Relaxed structures: TaC

Films of TaC with (110) faces were cut to different thicknesses. Each has the bulk's composition, and bare surfaces. The in-plane lattice was held at the bulk's, and all atoms relaxed.

The (110) surface of TaC (F-43m), 6.8 Å film, relaxed in r2SCAN (VASP):
8
Lattice="4.8179 0 0 0 3.4068 0 0 0 18.0852" pbc="T T F"
C 1.189 0 6.464
Ta 2.218 1.703 6.718
C 3.707 1.703 8.104
Ta 0.112 0 8.224
Ta 2.521 1.703 9.861
C 1.298 0 9.982
Ta 4.627 0 11.367
C 3.598 1.703 11.621

The (110) surface of TaC (F-43m), 10.2 Å film, relaxed in r2SCAN (VASP):
12
Lattice="4.8179 0 0 0 3.4068 0 0 0 21.4754" pbc="T T F"
C 1.188 0 6.443
Ta 2.215 1.703 6.712
C 3.67 1.703 8.149
Ta 0.091 0 8.182
C 1.25 0 9.936
Ta 2.426 1.703 9.851
C 3.659 1.703 11.539
Ta 0.018 0 11.625
C 1.261 0 13.327
Ta 2.5 1.703 13.293
Ta 4.624 0 14.763
C 3.597 1.703 15.033

The (110) surface of TaC (F-43m), 13.6 Å film, relaxed in r2SCAN (VASP):
16
Lattice="4.8179 0 0 0 3.4068 0 0 0 24.8655" pbc="T T F"
C 1.187 0 6.428
Ta 2.215 1.703 6.706
C 3.673 1.703 8.138
Ta 0.096 0 8.171
Ta 2.434 1.703 9.842
C 1.238 0 9.93
Ta 4.815 0 11.59
C 3.615 1.703 11.576
C 1.206 0 13.29
Ta 2.406 1.703 13.276
C 3.647 1.703 14.936
Ta 0.025 0 15.024
C 1.264 0 16.728
Ta 2.505 1.703 16.695
Ta 4.624 0 18.16
C 3.596 1.703 18.437

The (110) surface of TaC (F-43m), 13.6 Å film, relaxed in PBEsol (VASP):
16
Lattice="4.7944 0 0 0 3.3901 0 0 0 24.8655" pbc="T T F"
C 1.179 0 6.441
Ta 2.217 1.695 6.73
Ta 0.105 0 8.191
C 3.661 1.695 8.161
Ta 2.421 1.695 9.848
C 1.231 0 9.95
Ta 4.779 0 11.592
C 3.584 1.695 11.582
C 1.186 0 13.284
Ta 2.382 1.695 13.274
C 3.628 1.695 14.915
Ta 0.024 0 15.017
C 1.264 0 16.705
Ta 2.502 1.695 16.675
Ta 4.614 0 18.136
C 3.576 1.695 18.424

The (110) surface of TaC (F-43m), 17.0 Å film, relaxed in r2SCAN (VASP):
20
Lattice="4.8179 0 0 0 3.4068 0 0 0 28.2557" pbc="T T F"
C 1.185 0 6.423
Ta 2.214 1.703 6.696
C 3.675 1.703 8.125
Ta 0.094 0 8.166
Ta 2.442 1.703 9.835
C 1.248 0 9.916
Ta 0 0 11.569
C 3.618 1.703 11.573
C 1.191 0 13.285
Ta 2.4 1.703 13.263
Ta 4.809 0 14.992
C 3.6 1.703 14.971
C 1.209 0 16.682
Ta 2.409 1.703 16.687
C 3.657 1.703 18.34
Ta 0.033 0 18.421
C 1.266 0 20.131
Ta 2.503 1.703 20.09
Ta 4.623 0 21.56
C 3.594 1.703 21.833

The (110) surface of TaC (F-43m), 17.0 Å film, relaxed in PBEsol (VASP):
20
Lattice="4.7944 0 0 0 3.3901 0 0 0 28.2557" pbc="T T F"
C 1.177 0 6.442
Ta 2.216 1.695 6.727
Ta 0.104 0 8.192
C 3.662 1.695 8.156
Ta 2.429 1.695 9.85
C 1.241 0 9.942
Ta 4.785 0 11.582
C 3.594 1.695 11.584
C 1.18 0 13.287
Ta 2.384 1.695 13.269
Ta 4.782 0 14.987
C 3.577 1.695 14.968
C 1.197 0 16.672
Ta 2.388 1.695 16.674
C 3.638 1.695 18.314
Ta 0.032 0 18.406
C 1.265 0 20.1
Ta 2.501 1.695 20.064
Ta 4.613 0 21.529
C 3.574 1.695 21.814
